Relaxed structures: Ti2W3CN4

Biaxial strain was applied to Ti2W3CN4 in the (0001) plane. Positive strain is tensile. The atoms and the rest of the lattice relaxed, so that the only stress is the imposed one.

Ti2W3CN4 (P3m1), -0.5% biaxial strain in the (0001) plane, relaxed in PBEsol (VASP):
{"group": "P3m1", "cell": {"a": 2.854, "c": 13.914}, "sites": [["C", "1a", 0, 0, 0.1994], ["N", "1a", 0, 0, 0.4017], ["N", "1a", 0, 0, 0.6004], ["N", "1a", 0, 0, 0.7999], ["N", "1a", 0, 0, 0.9991], ["Ti", "1b", "1/3", "2/3", 0.705], ["Ti", "1b", "1/3", "2/3", 0.895], ["W", "1b", "1/3", "2/3", 0.0964], ["W", "1b", "1/3", "2/3", 0.2991], ["W", "1b", "1/3", "2/3", 0.5039]]}

Ti2W3CN4 (P3m1), -1% biaxial strain in the (0001) plane, relaxed in PBEsol (VASP):
{"group": "P3m1", "cell": {"a": 2.84, "c": 13.942}, "sites": [["C", "1a", 0, 0, 0.1993], ["N", "1a", 0, 0, 0.4017], ["N", "1a", 0, 0, 0.6006], ["N", "1a", 0, 0, 0.7999], ["N", "1a", 0, 0, 0.999], ["Ti", "1b", "1/3", "2/3", 0.7051], ["Ti", "1b", "1/3", "2/3", 0.895], ["W", "1b", "1/3", "2/3", 0.0964], ["W", "1b", "1/3", "2/3", 0.2991], ["W", "1b", "1/3", "2/3", 0.504]]}

Ti2W3CN4 (P3m1), -1.5% biaxial strain in the (0001) plane, relaxed in PBEsol (VASP):
{"group": "P3m1", "cell": {"a": 2.826, "c": 13.971}, "sites": [["C", "1a", 0, 0, 0.1992], ["N", "1a", 0, 0, 0.4017], ["N", "1a", 0, 0, 0.6008], ["N", "1a", 0, 0, 0.7999], ["N", "1a", 0, 0, 0.9988], ["Ti", "1b", "1/3", "2/3", 0.7051], ["Ti", "1b", "1/3", "2/3", 0.895], ["W", "1b", "1/3", "2/3", 0.0963], ["W", "1b", "1/3", "2/3", 0.299], ["W", "1b", "1/3", "2/3", 0.5041]]}

Ti2W3CN4 (P3m1), -1.5% biaxial strain in the (0001) plane, other dimensions held, relaxed in PBEsol (VASP):
{"group": "P3m1", "cell": {"a": 2.826, "c": 13.887}, "sites": [["C", "1a", 0, 0, 0.1991], ["N", "1a", 0, 0, 0.4018], ["N", "1a", 0, 0, 0.6012], ["N", "1a", 0, 0, 0.7999], ["N", "1a", 0, 0, 0.9984], ["Ti", "1b", "1/3", "2/3", 0.7051], ["Ti", "1b", "1/3", "2/3", 0.895], ["W", "1b", "1/3", "2/3", 0.0961], ["W", "1b", "1/3", "2/3", 0.2991], ["W", "1b", "1/3", "2/3", 0.5042]]}
